Computed properties of AgCuSn (P-6m2)

This crystal was derived from AgCuGa (P-6m2) by replacing Ga by Sn.

r2SCAN: meta-GGA DFT (our DFT code), gave the structure
HSE06: hybrid DFT (our DFT code), relaxed for itself
PBEsol: plane-wave DFT (our DFT code), relaxed for itself
RPA@r2SCAN: random-phase approximation (VASP), at the r2SCAN geometry

Computing times, on virtual CPUs of a shared AMD EPYC server
Method | k-points | One run
r2SCAN (our DFT code) | 10×10×14 | 39 s on 1 CPU
r2SCAN (GPAW) | 10×10×14 | not given
PBEsol (our DFT code) | 10×10×14 | 29 s on 1 CPU
r2SCAN-L (VASP) | 10×10×14 | not given
r2SCAN+D3(BJ) (our DFT code) | 10×10×14 | 22 s on 1 CPU
HSE06 (our DFT code) | 8×8×11 | 36 s on 4 CPUs
RPA@r2SCAN (VASP) | n/a | not given
One run is the wall time to compute the 3-atom cell from scratch, at fixed geometry with those k-points, plus any analysis of its bands, orbitals and charges, which differs between methods. The RPA's time for a cell covers about twenty starts of its program, on the primitive cell and several k-meshes, which count as one run.

A machine-learned potential finds that this structure, once disturbed, distorts and gains at least 86 meV per atom. The RPA's numerical error is about 5 meV per atom in a crystal with a clear gap and 15 in one without, or at times three times that, so it doesn't resolve smaller differences. The Fermi velocity is from interpolated bands, which at times puts it 10 to 20% too low. HSE06 tends to make a metal's bands too wide and its moments too large, so a GGA is often nearer to measurement. The density of states is a broadened average over interpolated bands, and can be 20% or more from the value at the Fermi level itself.

Property | r2SCAN | HSE06 | PBEsol | RPA@r2SCAN
Formation energy (eV/atom) | 0.210 | 0.114 | 0.142 | 0.133
Volume per atom (Å³) | 18.33 | 18.62 | 17.71 | n/a
Density of states at E_F (states/eV per atom) | 0.26 | 0.23 | 0.28 | n/a
Highest phonon at Γ (cm⁻¹) | n/a | 170 | 186 | n/a
Mean Fermi velocity (10⁵ m/s) | 10.1 | 11.0 | 9.5 | n/a

It has no band gap in r2SCAN. It has none in HSE06 either.

At 0 K, PBEsol finds almost no stiffness against one strain. In r2SCAN it is unstable against its elements.

The crystal is hexagonal (P-6m2). Its primitive cell in extended XYZ format, in Å:
3
Lattice="4.5102 0 0 -2.2551 3.906 0 0 0 3.1221" pbc="T T T"
Cu 0 0 0
Sn 2.255 1.302 0
Ag 0 2.604 1.561